Eu3Pd13B2 (P6/mmm)

The starting structure is that of Y3Ni13B2 (P6/mmm), with Y replaced by Eu, and Ni replaced by Pd.

VASP relaxed the atoms and the lattice in PBE+U, with PBE PAW potentials (B, Pd, Eu), a 520 eV cutoff, Gaussian smearing of 0.1 eV, U = 6 eV on Eu f and 6×6×2 k-points along the computed cell's own vectors. The spins are collinear and spin–orbit coupling is left out, so no moment has an orbital part. An atom's moment is the part within a sphere round it, so the atoms' moments needn't add up to the cell's. In a test, a search of spin orders like the one below ended with antiparallel spins for three in four known antiferromagnets, and with parallel ones for seven in eight ferromagnets.

Computing times, on virtual CPUs of a shared Intel Xeon server
Method | k-points | Work | Runs | Total CPU time
PBE+U (VASP) | 6×6×2 | 1 cell of 18 atoms, relaxed | 4 | 15 h
A total includes any relaxation, mostly from another method's geometry, and further runs for band edges, spin states, other properties or references, whose cells and meshes can differ.

The PBE+U formation energy is against the pure elements, each relaxed by the same method, and has no fitted corrections. In a test on known compounds, such values lay typically 0.05 eV per atom from measured enthalpies, and over 0.18 in one case of ten. It doesn't show whether the crystal is stable against other compounds.

Net spin moment of the 18-atom cell: PBE+U gives 20.70 μB
Formation energy: PBE+U gives −0.479 eV/atom
Volume: PBE+U gives 17.65 Å³ per atom

In PBE+U the state given has parallel spins, and no gap or one of under 0.1 eV. Its spins started with sizes of 7 μB on Eu. The crystal was first relaxed from a start with parallel spins, and two other patterns of signs were then tried at that geometry. The first state is the one given. The nearest other had antiparallel spins that don't cancel, with a net moment of 6.72 μB for this cell, and lay 2 meV per atom of Eu above it. So small a difference leaves the true order open. The relaxation kept the symmetry of the atoms and their starting spins. Any distortions of under 0.02 Å were then averaged out.

The crystal is hexagonal, P6/mmm (No. 191), with a = 5.522 Å, c = 12.030 Å. These and the sites are of the conventional cell, and the computed one has 18 atoms.

Element | Site | Position | Spin moment in PBE+U (μB)
B | 2c | 1/3, 2/3, 0 | 0.00
Pd | 6i | 0, 1/2, 0.1222 | −0.01
Pd | 4h | 1/3, 2/3, 0.3134 | −0.04
Pd | 3g | 0, 1/2, 1/2 | −0.08
Eu | 2e | 0, 0, 0.3313 | 6.71
Eu | 1a | 0, 0, 0 | 6.71